Relaxed structures: Au3Cu3Sn2

A uniaxial stress strained Au3Cu3Sn2 along [010]. Positive strain is tensile. Indices refer to the conventional cell of the ordered crystal (Amm2). On the hexagonal axes of the simpler crystal in which Cu and Au aren't told apart, [010] is of the type <11-20>. The atoms and the rest of the lattice relaxed, so that the only stress is the imposed one.

Au3Cu3Sn2 (Amm2), relaxed in r2SCAN (VASP):
{"group": "Amm2", "cell": {"a": 4.312, "b": 6.165, "c": 10.255}, "sites": [["Au", "2b", 0.5, 0, 0.1799], ["Au", "4d", 0, 0.2448, 0.066], ["Cu", "2a", 0, 0, 0.8461], ["Cu", "4e", 0.5, 0.2055, 0.9121], ["Sn", "2a", 0, 0, 0.3429], ["Sn", "2b", 0.5, 0, 0.675]]}

Au3Cu3Sn2 (Amm2), -1.5% uniaxial strain along [010], relaxed in r2SCAN (VASP):
{"group": "Amm2", "cell": {"a": 4.316, "b": 6.072, "c": 10.375}, "sites": [["Au", "2b", 0.5, 0, 0.1785], ["Au", "4d", 0, 0.247, 0.0654], ["Cu", "2a", 0, 0, 0.8482], ["Cu", "4e", 0.5, 0.2087, 0.9118], ["Sn", "2a", 0, 0, 0.3413], ["Sn", "2b", 0.5, 0, 0.6774]]}

Au3Cu3Sn2 (Amm2), -1.5% uniaxial strain along [010], relaxed in PBEsol (VASP):
{"group": "Amm2", "cell": {"a": 4.352, "b": 5.961, "c": 10.169}, "sites": [["Au", "2b", 0.5, 0, 0.1743], ["Au", "4d", 0, 0.2478, 0.0679], ["Cu", "2a", 0, 0, 0.8461], ["Cu", "4e", 0.5, 0.2136, 0.9142], ["Sn", "2a", 0, 0, 0.3385], ["Sn", "2b", 0.5, 0, 0.6768]]}

Au3Cu3Sn2 (Amm2), -3% uniaxial strain along [010], relaxed in r2SCAN (VASP):
{"group": "Amm2", "cell": {"a": 4.314, "b": 5.979, "c": 10.51}, "sites": [["Au", "2b", 0.5, 0, 0.1775], ["Au", "4d", 0, 0.2486, 0.0648], ["Cu", "2a", 0, 0, 0.8501], ["Cu", "4e", 0.5, 0.2121, 0.9114], ["Sn", "2a", 0, 0, 0.3403], ["Sn", "2b", 0.5, 0, 0.6796]]}

Au3Cu3Sn2 (Amm2), -3% uniaxial strain along [010], relaxed in PBEsol (VASP):
{"group": "Amm2", "cell": {"a": 4.367, "b": 5.87, "c": 10.254}, "sites": [["Au", "2b", 0.5, 0, 0.173], ["Au", "4d", 0, 0.2492, 0.0674], ["Cu", "2a", 0, 0, 0.8472], ["Cu", "4e", 0.5, 0.2169, 0.9146], ["Sn", "2a", 0, 0, 0.3369], ["Sn", "2b", 0.5, 0, 0.6789]]}

Au3Cu3Sn2 (Amm2), -4.5% uniaxial strain along [010], relaxed in r2SCAN (VASP):
{"group": "Amm2", "cell": {"a": 4.313, "b": 5.887, "c": 10.65}, "sites": [["Au", "2b", 0.5, 0, 0.1765], ["Au", "4d", 0, 0.2499, 0.0641], ["Cu", "2a", 0, 0, 0.852], ["Cu", "4e", 0.5, 0.2149, 0.9111], ["Sn", "2a", 0, 0, 0.3394], ["Sn", "2b", 0.5, 0, 0.6818]]}

Au3Cu3Sn2 (Amm2), -4.5% uniaxial strain along [010], relaxed in PBEsol (VASP):
{"group": "Amm2", "cell": {"a": 4.392, "b": 5.779, "c": 10.326}, "sites": [["Au", "2b", 0.5, 0, 0.172], ["Au", "4d", 0, 0.2498, 0.567], ["Cu", "2a", 0, 0, 0.8478], ["Cu", "4e", 0.5, 0.2202, 0.9151], ["Sn", "2a", 0, 0, 0.3353], ["Sn", "2b", 0.5, 0, 0.6808]]}

Au3Cu3Sn2 (Amm2), -4.5% uniaxial strain along [010], other dimensions held, relaxed in r2SCAN (VASP):
{"group": "Amm2", "cell": {"a": 4.311, "b": 5.887, "c": 10.26}, "sites": [["Au", "2b", 0.5, 0, 0.1766], ["Au", "4d", 0, 0.2487, 0.0668], ["Cu", "2a", 0, 0, 0.8463], ["Cu", "4e", 0.5, 0.2148, 0.9128], ["Sn", "2a", 0, 0, 0.3394], ["Sn", "2b", 0.5, 0, 0.6785]]}

Au3Cu3Sn2 (Amm2), -4.5% uniaxial strain along [010], other dimensions held, relaxed in PBEsol (VASP):
{"group": "Amm2", "cell": {"a": 4.339, "b": 5.779, "c": 10.082}, "sites": [["Au", "2b", 0.5, 0, 0.1732], ["Au", "4d", 0, 0.2493, 0.0687], ["Cu", "2a", 0, 0, 0.8446], ["Cu", "4e", 0.5, 0.2202, 0.9147], ["Sn", "2a", 0, 0, 0.3368], ["Sn", "2b", 0.5, 0, 0.6786]]}
